Relaxed structures: Ba2Pt3PdZn4

One point defect at a time was put into Ba2Pt3PdZn4: Zn vacancy (site 1 of 3); Zn vacancy (site 2 of 3); H interstitial. The perfect cell has 30 atoms. Its lattice was held, and the atoms relaxed.

Ba2Pt3PdZn4 (P-4m2), relaxed in r2SCAN:
{"group": "P-4m2", "cell": {"a": 4.455, "c": 10.421}, "sites": [["Ba", "2g", 0, 0.5, 0.7541], ["Pd", "1a", 0, 0, 0], ["Pt", "1b", 0.5, 0.5, 0], ["Pt", "2g", 0, 0.5, 0.3731], ["Zn", "1c", 0.5, 0.5, 0.5], ["Zn", "1d", 0, 0, 0.5], ["Zn", "2g", 0, 0.5, 0.1237]]}

Ba2Pt3PdZn4 (P-4m2), relaxed in PBEsol:
{"group": "P-4m2", "cell": {"a": 4.375, "c": 10.481}, "sites": [["Ba", "2g", 0, 0.5, 0.7539], ["Pd", "1a", 0, 0, 0], ["Pt", "1b", 0.5, 0.5, 0], ["Pt", "2g", 0, 0.5, 0.3708], ["Zn", "1c", 0.5, 0.5, 0.5], ["Zn", "1d", 0, 0, 0.5], ["Zn", "2g", 0, 0.5, 0.126]]}

A neutral Zn vacancy (site 1 of 3) in Ba2Pt3PdZn4 (P-4m2), 30-atom cell, relaxed in r2SCAN:
{"group": "C222", "cell": {"a": 6.3, "b": 18.901, "c": 10.421}, "sites": [["Ba", "4k", 0.25, 0.25, 0.7523], ["Ba", "8l", 0.2417, 0.4199, 0.2538], ["Pd", "2a", 0, 0, 0], ["Pd", "4g", 0, 0.3313, 0], ["Pt", "2b", 0, 0.5, 0], ["Pt", "4g", 0, 0.1692, 0], ["Pt", "4k", 0.25, 0.25, 0.3754], ["Pt", "8l", 0.2371, 0.0871, 0.6334], ["Zn", "2d", 0, 0, 0.5], ["Zn", "4h", 0, 0.1677, 0.5], ["Zn", "4h", 0, 0.3352, 0.5], ["Zn", "4k", 0.25, 0.25, 0.1283], ["Zn", "8l", 0.247, 0.0844, 0.8805]]}

A neutral Zn vacancy (site 1 of 3) in Ba2Pt3PdZn4 (P-4m2), 30-atom cell, relaxed in PBEsol:
{"group": "C222", "cell": {"a": 6.187, "b": 18.562, "c": 10.481}, "sites": [["Ba", "4k", 0.25, 0.25, 0.7513], ["Ba", "8l", 0.2432, 0.4196, 0.253], ["Pd", "2a", 0, 0, 0], ["Pd", "4g", 0, 0.3311, 0], ["Pt", "2b", 0, 0.5, 0], ["Pt", "4g", 0, 0.1694, 0], ["Pt", "4k", 0.25, 0.25, 0.3742], ["Pt", "8l", 0.2397, 0.086, 0.6344], ["Zn", "2d", 0, 0, 0.5], ["Zn", "4h", 0, 0.1668, 0.5], ["Zn", "4h", 0, 0.3358, 0.5], ["Zn", "4k", 0.25, 0.25, 0.1311], ["Zn", "8l", 0.2474, 0.0846, 0.8777]]}

A neutral Zn vacancy (site 2 of 3) in Ba2Pt3PdZn4 (P-4m2), 30-atom cell, relaxed in r2SCAN:
{"group": "C222", "cell": {"a": 6.3, "b": 18.901, "c": 10.421}, "sites": [["Ba", "4k", 0.25, 0.25, 0.7521], ["Ba", "8l", 0.2416, 0.0801, 0.2535], ["Pd", "2a", 0, 0, 0], ["Pd", "4g", 0, 0.3304, 0], ["Pt", "2b", 0, 0.5, 0], ["Pt", "4g", 0, 0.1683, 0], ["Pt", "4k", 0.25, 0.25, 0.3755], ["Pt", "8l", 0.2367, 0.4129, 0.6338], ["Zn", "2c", 0, 0.5, 0.5], ["Zn", "4h", 0, 0.1648, 0.5], ["Zn", "4h", 0, 0.3322, 0.5], ["Zn", "4k", 0.25, 0.25, 0.1284], ["Zn", "8l", 0.247, 0.4156, 0.8806]]}

A neutral Zn vacancy (site 2 of 3) in Ba2Pt3PdZn4 (P-4m2), 30-atom cell, relaxed in PBEsol:
{"group": "C222", "cell": {"a": 6.187, "b": 18.562, "c": 10.481}, "sites": [["Ba", "4k", 0.25, 0.25, 0.751], ["Ba", "8l", 0.2432, 0.0804, 0.2528], ["Pd", "2a", 0, 0, 0], ["Pd", "4g", 0, 0.3303, 0], ["Pt", "2b", 0, 0.5, 0], ["Pt", "4g", 0, 0.1688, 0], ["Pt", "4k", 0.25, 0.25, 0.3745], ["Pt", "8l", 0.2395, 0.4141, 0.6348], ["Zn", "2c", 0, 0.5, 0.5], ["Zn", "4h", 0, 0.1641, 0.5], ["Zn", "4h", 0, 0.3333, 0.5], ["Zn", "4k", 0.25, 0.25, 0.1314], ["Zn", "8l", 0.2476, 0.4154, 0.8779]]}

A neutral H interstitial in Ba2Pt3PdZn4 (P-4m2), 30-atom cell, relaxed in r2SCAN:
31
Lattice="4.455 4.455 0 -4.455 8.9099 0 0 0 10.4213" pbc="T T T"
Zn -2.206 4.429 1.231
Zn -2.239 8.917 1.231
Zn 2.217 4.436 1.316
Ba -0.062 2.197 2.548
Ba -0.002 6.68 2.533
Ba 0.068 11.096 2.507
H 2.247 2.86 3.439
Pt -2.216 8.849 3.826
Pt 2.217 8.919 3.841
Pt 2.225 4.427 3.956
Zn 2.208 6.689 5.148
Zn -0.054 4.47 5.207
Zn -2.23 6.67 5.198
Zn -4.4 8.895 5.206
Zn 0 8.911 5.19
Zn -2.215 11.018 5.229
Pt -0.005 2.229 6.505
Pt -0.01 6.699 6.534
Pt 0.007 11.123 6.533
Ba 2.219 4.438 7.796
Ba -2.214 8.88 7.864
Ba 2.219 8.912 7.853
Zn -0.009 2.208 9.088
Zn 0.017 6.653 9.128
Zn -0.011 11.135 9.132
Pt 2.205 2.243 10.403
Pd 0.04 4.415 10.398
Pd 4.409 4.461 10.405
Pt 2.24 6.637 10.409
Pt -2.219 6.672 10.396
Pd 0.006 8.89 10.391

A neutral H interstitial in Ba2Pt3PdZn4 (P-4m2), 30-atom cell, relaxed in PBEsol:
31
Lattice="4.375 4.375 0 -4.375 8.7501 0 0 0 10.4809" pbc="T T T"
Zn -2.158 4.339 1.25
Zn -2.203 8.772 1.241
Zn 2.171 4.348 1.39
Ba -0.01 6.565 2.548
Ba 0.083 10.898 2.505
Ba -0.071 2.155 2.566
H 2.213 2.745 3.469
Pt -2.17 8.712 3.809
Pt 2.172 8.763 3.833
Pt 2.188 4.332 3.975
Zn -0.062 4.391 5.235
Zn -2.195 6.567 5.218
Zn 2.166 6.575 5.182
Zn -4.308 8.729 5.234
Zn -0.003 8.761 5.218
Zn -2.168 10.817 5.276
Pt -0.01 2.187 6.559
Pt -0.013 6.583 6.581
Pt 0.015 10.925 6.608
Ba 2.181 4.359 7.824
Ba -2.176 8.724 7.919
Ba 2.178 8.758 7.896
Zn -0.016 2.177 9.111
Zn 0.023 6.532 9.142
Zn -0.011 10.937 9.178
Pd 0.01 8.719 10.449
Pt 2.155 2.227 10.46
Pd 0.056 4.344 10.459
Pd 4.307 4.392 10.469
Pt 2.198 6.493 10.472
Pt -2.168 6.551 10.453
